Relaxed structures: Li2CdGeSe3Te

In Li2CdGeSe3Te, a fraction x of the Li atoms was replaced by Ag. Every composition used one cell of 16 atoms with 4 of these sites, and the atoms and the lattice relaxed.

Li2CdGeSe3Te (Cm), relaxed in HSE06 (VASP):
{"group": "Cm", "cell": {"a": 8.457, "b": 8.302, "c": 7.232, "beta": 124.79}, "sites": [["Cd", "2a", 0.494, 0, 0.4811], ["Ge", "2a", 0.4817, 0.5, 0.4823], ["Li", "4b", 0.0047, 0.2291, 0.0052], ["Se", "2a", 0.3784, 0.5, 0.7248], ["Se", "4b", 0.3664, 0.2746, 0.2355], ["Te", "2a", 0.3512, 0, 0.7528]]}

Li2CdGeSe3Te (Cm), relaxed in PBEsol (Quantum ESPRESSO):
{"group": "Cm", "cell": {"a": 8.404, "b": 8.24, "c": 7.137, "beta": 124.87}, "sites": [["Cd", "2a", 0.4895, 0, 0.4795], ["Ge", "2a", 0.4806, 0.5, 0.483], ["Li", "4b", 0.0083, 0.2273, 0.0059], ["Se", "2a", 0.3736, 0.5, 0.726], ["Se", "4b", 0.3664, 0.2728, 0.2307], ["Te", "2a", 0.3544, 0, 0.7606]]}

Li3AgCd2Ge2Se6Te2 (P1), relaxed in PBEsol (Quantum ESPRESSO):
16
Lattice="-4.1234 -0.0218 5.9037 4.2979 -0.0347 5.9317 -0.0126 8.2609 -0.0392" pbc="T T T"
Ge 2.026 4.095 2.849
Se 0.123 4.055 4.266
Te -0.126 0.089 4.487
Li -4.092 1.855 5.909
Ag 0.147 6.055 5.897
Li -4.077 6.366 5.857
Li 0.119 2.295 6.022
Se 2.217 1.799 7.269
Se -2.014 2.206 7.265
Se -2.047 5.964 7.29
Se 2.288 6.294 7.311
Cd -1.965 -0.03 8.747
Cd 2.195 4.035 8.746
Ge 2.153 8.206 8.742
Se 0.246 8.208 10.149
Te -0.088 4.07 10.383

Li3AgCd2Ge2Se6Te2 (P1), relaxed in r2SCAN (VASP):
16
Lattice="-4.151 -0.0153 5.973 4.3312 -0.018 6.0045 -0.0026 8.3402 -0.0232" pbc="T T T"
Ge 2.051 4.135 2.885
Se 0.158 4.078 4.31
Te -0.132 0.064 4.504
Li -4.112 6.437 5.945
Li -4.121 1.917 5.987
Ag 0.136 6.109 5.976
Li 0.127 2.279 6.072
Se 2.231 1.835 7.39
Se -2.017 2.252 7.376
Se -2.078 6.02 7.415
Se 2.299 6.407 7.436
Cd -1.954 -0.021 8.859
Ge 2.185 -0.024 8.889
Cd 2.235 4.108 8.864
Se 0.29 -0.015 10.314
Te -0.087 4.148 10.48

LiAgCdGeSe3Te (P1), relaxed in HSE06 (VASP):
16
Lattice="-4.1712 -0.0238 6.0769 4.3279 -0.0237 6.092 0.0003 8.3526 -0.0336" pbc="T T T"
Li 0.02 6.472 0.022
Ge 2.08 4.146 2.925
Se 0.19 4.085 4.351
Te -0.152 0.062 4.541
Ag 0.102 6.129 6.046
Ag -4.148 1.952 6.055
Li 0.099 2.272 6.123
Se -2.099 6.004 7.538
Se 2.274 6.407 7.55
Se 2.151 1.827 7.563
Se -1.976 2.23 7.559
Cd 2.261 4.118 9.003
Cd -1.988 8.294 8.979
Ge 2.159 8.299 8.992
Se 0.269 8.237 10.419
Te -0.073 4.215 10.608

LiAgCdGeSe3Te (P1), relaxed in PBEsol (Quantum ESPRESSO):
16
Lattice="-4.1373 -0.0408 5.9653 4.2991 -0.0632 5.9844 -0.0217 8.2773 -0.0721" pbc="T T T"
Li 0.03 6.47 0.011
Ge 2.044 4.082 2.857
Se 0.13 4.041 4.264
Te -0.15 0.054 4.52
Ag -4.083 1.912 5.933
Ag 0.124 6.039 5.907
Li 0.122 2.279 6.022
Se -2.059 5.913 7.324
Se 2.17 1.764 7.37
Se -1.956 2.135 7.378
Se 2.252 6.263 7.351
Cd 2.195 4.016 8.813
Cd -2.034 8.166 8.767
Ge 2.115 8.168 8.795
Se 0.2 8.128 10.202
Te -0.08 4.14 10.458

LiAgCdGeSe3Te (P1), relaxed in r2SCAN (VASP):
16
Lattice="-4.1694 -0.0228 6.0402 4.3308 -0.0216 6.0583 0.0013 8.3616 -0.0313" pbc="T T T"
Li 0.024 6.482 0.017
Ge 2.076 4.154 2.91
Se 0.179 4.1 4.336
Te -0.152 0.056 4.532
Ag -4.129 1.952 6.028
Ag 0.122 6.133 6.021
Li 0.104 2.279 6.082
Se 2.162 1.835 7.503
Se -1.969 2.231 7.506
Se -2.087 6.016 7.478
Se 2.282 6.412 7.5
Cd 2.255 4.122 8.949
Cd -1.994 8.303 8.924
Ge 2.158 8.313 8.944
Se 0.26 8.258 10.37
Te -0.07 4.214 10.566

LiAg3Cd2Ge2Se6Te2 (P1), relaxed in PBEsol (Quantum ESPRESSO):
16
Lattice="-4.1631 -0.0169 5.9979 4.3262 -0.0298 6.0173 -0.0126 8.3289 -0.0322" pbc="T T T"
Ag 0.037 1.942 0.066
Ge 2.072 4.136 2.878
Se 0.147 4.088 4.282
Te -0.17 0.079 4.534
Ag 0.155 6.091 5.903
Li 0.115 2.314 6.045
Ag -4.095 6.409 6.023
Se 2.158 1.818 7.424
Se -1.967 2.212 7.42
Se -1.975 6.043 7.431
Se 2.221 6.35 7.453
Cd -2.045 -0.029 8.902
Cd 2.229 4.076 8.87
Ge 2.113 8.272 8.895
Se 0.204 -0.035 10.345
Te -0.064 4.123 10.505

LiAg3Cd2Ge2Se6Te2 (P1), relaxed in r2SCAN (VASP):
16
Lattice="-4.1894 -0.0115 6.0922 4.3504 -0.0109 6.1098 0.0007 8.3965 -0.0159" pbc="T T T"
Ag 0.032 1.971 0.076
Se 0.188 4.112 4.351
Te -0.178 0.067 4.555
Ag 0.141 6.154 6.003
Li 0.101 2.297 6.128
Ag -4.129 6.457 6.117
Se 2.154 1.861 7.571
Se -1.974 2.266 7.571
Se -2 6.078 7.597
Se 2.227 6.456 7.61
Cd 2.268 4.149 9.03
Ge -2.084 4.161 9.033
Cd -2.036 8.377 9.023
Ge 2.138 8.376 9.039
Se 0.233 -0.003 10.48
Te -0.059 4.181 10.654
